Relaxed structures: Mg2Al3GaO8

In Mg2Al3GaO8, every Al atom was replaced by Sc, Ti or In. Each began in the structure of Mg2Al3GaO8, and the atoms and the lattice relaxed within its symmetry.

Mg2Al3GaO8 (R-3m), relaxed in r2SCAN0 (VASP):
{"group": "R-3m", "cell": {"a": 5.702, "c": 14.133}, "sites": [["Al", "9e", 0, 0.5, 0], ["Ga", "3b", 0, 0, 0.5], ["Mg", "6c", 0, 0, 0.1251], ["O", "6c", 0, 0, 0.2632], ["O", "18h", 0.0316, 0.5158, 0.2576]]}

Mg2Sc3GaO8 (R-3m), relaxed in r2SCAN (VASP):
{"group": "R-3m", "cell": {"a": 6.17, "c": 14.784}, "sites": [["Ga", "3a", 0, 0, 0], ["Mg", "6c", 0, 0, 0.3736], ["O", "6c", 0, 0, 0.2407], ["O", "18h", 0.0272, 0.5136, 0.7492], ["Sc", "9d", 0, 0.5, 0.5]]}

Mg2Sc3GaO8 (R-3m), relaxed in PBEsol (VASP):
{"group": "R-3m", "cell": {"a": 6.157, "c": 14.753}, "sites": [["Ga", "3a", 0, 0, 0], ["Mg", "6c", 0, 0, 0.3737], ["O", "6c", 0, 0, 0.2402], ["O", "18h", 0.0273, 0.5136, 0.7497], ["Sc", "9d", 0, 0.5, 0.5]]}

Mg2Ti3GaO8 (R-3m), spin-polarized, relaxed in PBEsol (VASP) (doubtful):
{"group": "R-3m", "cell": {"a": 5.884, "c": 15.044}, "sites": [["Ga", "3b", 0, 0, 0.5], ["Mg", "6c", 0, 0, 0.1275], ["O", "6c", 0, 0, 0.2582], ["O", "18h", 0.0279, 0.5139, 0.2514], ["Ti", "9e", 0, 0.5, 0]]}

Mg2In3GaO8 (R-3m), relaxed in r2SCAN (VASP):
{"group": "R-3m", "cell": {"a": 6.257, "c": 15.13}, "sites": [["Ga", "3a", 0, 0, 0], ["In", "9d", 0, 0.5, 0.5], ["Mg", "6c", 0, 0, 0.3733], ["O", "6c", 0, 0, 0.2437], ["O", "18h", 0.0268, 0.5134, 0.7461]]}

Mg2In3GaO8 (R-3m), relaxed in PBEsol (VASP):
{"group": "R-3m", "cell": {"a": 6.259, "c": 15.144}, "sites": [["Ga", "3a", 0, 0, 0], ["In", "9d", 0, 0.5, 0.5], ["Mg", "6c", 0, 0, 0.3735], ["O", "6c", 0, 0, 0.2437], ["O", "18h", 0.027, 0.5135, 0.7461]]}

Mg2In3GaO8 (R-3m), relaxed in r2SCAN0 (VASP):
{"group": "R-3m", "cell": {"a": 6.216, "c": 15.013}, "sites": [["Ga", "3a", 0, 0, 0], ["In", "9d", 0, 0.5, 0.5], ["Mg", "6c", 0, 0, 0.3733], ["O", "6c", 0, 0, 0.2432], ["O", "18h", 0.0279, 0.5139, 0.7463]]}

Mg2Ti3GaO8 (R-3m), held on the lattice of Mg2Al3GaO8, relaxed in r2SCAN (VASP):
{"group": "R-3m", "cell": {"a": 5.739, "c": 14.227}, "sites": [["Ga", "3b", 0, 0, 0.5], ["Mg", "6c", 0, 0, 0.1253], ["O", "6c", 0, 0, 0.2552], ["O", "18h", 0.0234, 0.5117, 0.2499], ["Ti", "9e", 0, 0.5, 0]]}

Mg2Ti3GaO8 (R-3m), held on the lattice of Mg2Al3GaO8, relaxed in PBEsol (VASP):
{"group": "R-3m", "cell": {"a": 5.757, "c": 14.264}, "sites": [["Ga", "3b", 0, 0, 0.5], ["Mg", "6c", 0, 0, 0.1253], ["O", "6c", 0, 0, 0.256], ["O", "18h", 0.0244, 0.5122, 0.2504], ["Ti", "9e", 0, 0.5, 0]]}
